Relaxed structures: LiHS

The crystal structure of LiHS was changed from Pcca to Ama2 or Pmc21. The composition was held, and the atoms and the lattice relaxed within each structure's symmetry.

LiHS (Pcca), relaxed in r2SCAN (VASP):
{"group": "Pcca", "cell": {"a": 12.169, "b": 3.918, "c": 7.835}, "sites": [["H", "4c", 0, 0.1245, 0.25], ["H", "4d", 0.25, 0, 0.1836], ["Li", "8f", 0.1249, 0.4988, 0.4981], ["S", "4c", 0, 0.4671, 0.25], ["S", "4d", 0.25, 0, 0.0123]]}

LiHS (Pcca), relaxed in AM05 (SIESTA):
{"group": "Pcca", "cell": {"a": 12.647, "b": 3.914, "c": 7.824}, "sites": [["H", "4c", 0, 0.1103, 0.25], ["H", "4d", 0.25, 0, 0.1903], ["Li", "8f", 0.125, 0.5, 0.9991], ["S", "4c", 0, 0.4637, 0.25], ["S", "4d", 0.25, 0, 0.0134]]}

LiHS (Ama2), relaxed in r2SCAN (VASP):
{"group": "Ama2", "cell": {"a": 6.085, "b": 5.52, "c": 5.568}, "sites": [["H", "4b", 0.25, 0.0626, 0.0657], ["Li", "4a", 0, 0, 0.4978], ["S", "4b", 0.25, 0.2372, 0.2336]]}

LiHS (Ama2), relaxed in PBE (ABINIT):
{"group": "Ama2", "cell": {"a": 6.176, "b": 5.596, "c": 5.562}, "sites": [["H", "4b", 0.25, 0.0684, 0.0619], ["Li", "4a", 0, 0, 0.4998], ["S", "4b", 0.25, 0.238, 0.2353]]}

LiHS (Ama2), relaxed in AM05 (SIESTA):
{"group": "Ama2", "cell": {"a": 6.327, "b": 5.442, "c": 5.627}, "sites": [["H", "4b", 0.25, 0.0512, 0.0661], ["Li", "4a", 0, 0, 0.4975], ["S", "4b", 0.25, 0.2374, 0.2334]]}

LiHS (Pmc21), relaxed in AM05 (SIESTA):
{"group": "Pmc2_1", "cell": {"a": 6.326, "b": 3.913, "c": 7.819}, "sites": [["H", "2a", 0, 0.0033, 0.4379], ["H", "2b", 0.5, 0.1097, 0.0024], ["Li", "4c", 0.2501, 0.492, 0.7468], ["S", "2a", 0, 0.0084, 0.2609], ["S", "2b", 0.5, 0.4631, 0.9978]]}
